Ca4Pb6As6O24BrCl (P-3)

This crystal was derived from Ca2Pb3As3O12Cl (P63/m) by replacing 50% of the Cl by Br in an ordered pattern.

Method
Structure relaxed by PBEsol in our DFT code. Also run on that structure: G0W0@r2SCAN (VASP). Relaxed separately: the machine-learned potential MACE-MPA-0.

Computing times, on virtual CPUs of a shared AMD EPYC server
Method | k-points | One run
PBEsol (our DFT code) | 2×2×3 | 46 s on 2 CPUs
r2SCAN (our DFT code) | 2×2×3 | 31 s on 2 CPUs
MS0 (VASP) | 2×2×3 | not given
HSE06 (our DFT code) | 2×2×2 | 54 s on 4 CPUs
HISS (our DFT code) | 2×2×2 | 57 s on 4 CPUs
G0W0@r2SCAN (VASP) | 2×2×3 | not given
MACE-MPA-0 | n/a | under 1 s on 1 CPU
One run is the wall time to compute the 42-atom cell from scratch, at fixed geometry with those k-points, plus any analysis of its bands, orbitals and charges, which differs between methods. Semilocal runs correct the energies, forces and stresses of HSE06 (our DFT code) and HISS (our DFT code) for a coarse k-mesh, and a single run's time leaves them out.

The G0W0@r2SCAN gap is rough, as its basis and k-mesh aren't fully converged. Spin-orbit coupling is left out of the properties listed below, though the crystal holds Pb. The formation energy's elemental references include the Br2 molecule.

Structure
data_Ca4Pb6As6O24BrCl
_symmetry_space_group_name_H-M 'P-3'
_symmetry_Int_Tables_number 147
_cell_length_a 10.243
_cell_length_b 10.243
_cell_length_c 7.085
_cell_angle_alpha 90
_cell_angle_beta 90
_cell_angle_gamma 120
loop_
_atom_site_label
_atom_site_fract_x
_atom_site_fract_y
_atom_site_fract_z
O1 0.3708 0.2791 0.0543
O2 0.5315 0.1478 0.2566
O3 0.0866 0.3594 0.5631
O4 0.1533 0.6285 0.2497
Br1 0 0 0
Cl1 0 0 0.5
Ca1 0.3333 0.6667 0.0044
Ca2 0.3333 0.6667 0.4913
As1 0.6077 0.0309 0.248
Pb1 0.2637 0.0267 0.2552

Stability
At 0 K, PBEsol finds no imaginary vibration at the zone centre, though r2SCAN in our DFT code finds it unstable against strain.

Properties
Property | PBEsol | G0W0@r2SCAN | MACE-MPA-0
Band gap (eV) | 3.29 | 5.09 | n/a
Formation energy (eV/atom) | −1.777 | n/a | −1.885
Volume per atom (Å³) | 15.33 | n/a | 16.15
Bulk modulus (GPa) | 64 | n/a | 58

In PBEsol the gap is indirect; the valence edge is mainly O p and Pb s.